Relaxed structures: BaCuSi

In BaCuSi, one Cu atom in 12 was replaced by Mn or Pd. All runs used one cell of 36 atoms, in which the atoms and the lattice relaxed.

BaCuSi (P-6m2), relaxed in r2SCAN:
{"group": "P-6m2", "cell": {"a": 4.157, "c": 5.034}, "sites": [["Ba", "1a", 0, 0, 0], ["Cu", "1d", "1/3", "2/3", 0.5], ["Si", "1f", "2/3", "1/3", 0.5]]}

BaCuSi (P-6m2), relaxed in PBEsol:
{"group": "P-6m2", "cell": {"a": 4.115, "c": 4.93}, "sites": [["Ba", "1a", 0, 0, 0], ["Cu", "1d", "1/3", "2/3", 0.5], ["Si", "1f", "2/3", "1/3", 0.5]]}

BaCuSi (P-6m2), relaxed in HSE06:
{"group": "P-6m2", "cell": {"a": 4.189, "c": 5.032}, "sites": [["Ba", "1a", 0, 0, 0], ["Cu", "1d", "1/3", "2/3", 0.5], ["Si", "1f", "2/3", "1/3", 0.5]]}

Mn substituting for Cu in BaCuSi (P-6m2), 1 in 12, spin-polarized, relaxed in r2SCAN:
{"group": "R32", "cell": {"a": 14.462, "c": 15.103}, "sites": [["Ba", "9e", 0, 0.3328, 0.5], ["Ba", "9e", 0, 0.8344, 0.5], ["Ba", "18f", 0.0005, 0.831, 0.1684], ["Cu", "6c", 0, 0, 0.3322], ["Cu", "9d", 0, 0.4982, 0], ["Cu", "18f", 0.001, 0.5018, 0.3332], ["Mn", "3a", 0, 0, 0], ["Si", "9d", 0, 0.1729, 0], ["Si", "9d", 0, 0.6647, 0], ["Si", "18f", 0.0006, 0.1669, 0.667]]}

Mn substituting for Cu in BaCuSi (P-6m2), 1 in 12, spin-polarized, relaxed in PBEsol:
{"group": "R32", "cell": {"a": 14.289, "c": 14.792}, "sites": [["Ba", "9e", 0, 0.3335, 0.5], ["Ba", "9e", 0, 0.8342, 0.5], ["Ba", "18f", 0.0007, 0.832, 0.168], ["Cu", "6c", 0, 0, 0.3327], ["Cu", "9d", 0, 0.4978, 0], ["Cu", "18f", 0.0001, 0.5013, 0.667], ["Mn", "3a", 0, 0, 0], ["Si", "9d", 0, 0.1689, 0], ["Si", "9d", 0, 0.6642, 0], ["Si", "18f", 0.0011, 0.1673, 0.6669]]}

Mn substituting for Cu in BaCuSi (P-6m2), 1 in 12, spin-polarized, relaxed in HSE06:
{"group": "R32", "cell": {"a": 14.596, "c": 15.09}, "sites": [["Ba", "9d", 0, 0.333, 0], ["Ba", "9d", 0, 0.8343, 0], ["Ba", "18f", 0.0007, 0.8308, 0.6685], ["Cu", "6c", 0, 0, 0.1679], ["Cu", "9e", 0, 0.4978, 0.5], ["Cu", "18f", 0.0011, 0.5022, 0.8332], ["Mn", "3b", 0, 0, 0.5], ["Si", "9e", 0, 0.1743, 0.5], ["Si", "9e", 0, 0.6642, 0.5], ["Si", "18f", 0.0006, 0.1667, 0.1668]]}

Pd substituting for Cu in BaCuSi (P-6m2), 1 in 12, relaxed in r2SCAN:
{"group": "R32", "cell": {"a": 14.415, "c": 15.11}, "sites": [["Ba", "9d", 0, 0.3323, 0], ["Ba", "9d", 0, 0.8336, 0], ["Ba", "18f", 0.0001, 0.8335, 0.3333], ["Cu", "6c", 0, 0, 0.1668], ["Cu", "9e", 0, 0.4995, 0.5], ["Cu", "18f", 0.0003, 0.501, 0.8334], ["Pd", "3b", 0, 0, 0.5], ["Si", "9e", 0, 0.1697, 0.5], ["Si", "9e", 0, 0.6653, 0.5], ["Si", "18f", 0.0003, 0.167, 0.1669]]}

Pd substituting for Cu in BaCuSi (P-6m2), 1 in 12, relaxed in PBEsol:
{"group": "R32", "cell": {"a": 14.265, "c": 14.809}, "sites": [["Ba", "9d", 0, 0.3323, 0], ["Ba", "9d", 0, 0.8337, 0], ["Ba", "18f", 0.0001, 0.8335, 0.3333], ["Cu", "6c", 0, 0, 0.1668], ["Cu", "9e", 0, 0.4997, 0.5], ["Cu", "18f", 0.0005, 0.501, 0.8334], ["Pd", "3b", 0, 0, 0.5], ["Si", "9e", 0, 0.1696, 0.5], ["Si", "9e", 0, 0.6656, 0.5], ["Si", "18f", 0.0001, 0.1668, 0.1669]]}

Pd substituting for Cu in BaCuSi (P-6m2), 1 in 12, relaxed in HSE06:
{"group": "R32", "cell": {"a": 14.516, "c": 15.121}, "sites": [["Ba", "9e", 0, 0.3329, 0.5], ["Ba", "9e", 0, 0.8337, 0.5], ["Ba", "18f", 0.0003, 0.8336, 0.1667], ["Cu", "6c", 0, 0, 0.3334], ["Cu", "9d", 0, 0.4973, 0], ["Cu", "18f", 0.0006, 0.5021, 0.6667], ["Pd", "3a", 0, 0, 0], ["Si", "9d", 0, 0.1679, 0], ["Si", "9d", 0, 0.6629, 0], ["Si", "18f", 0.0016, 0.1675, 0.6668]]}
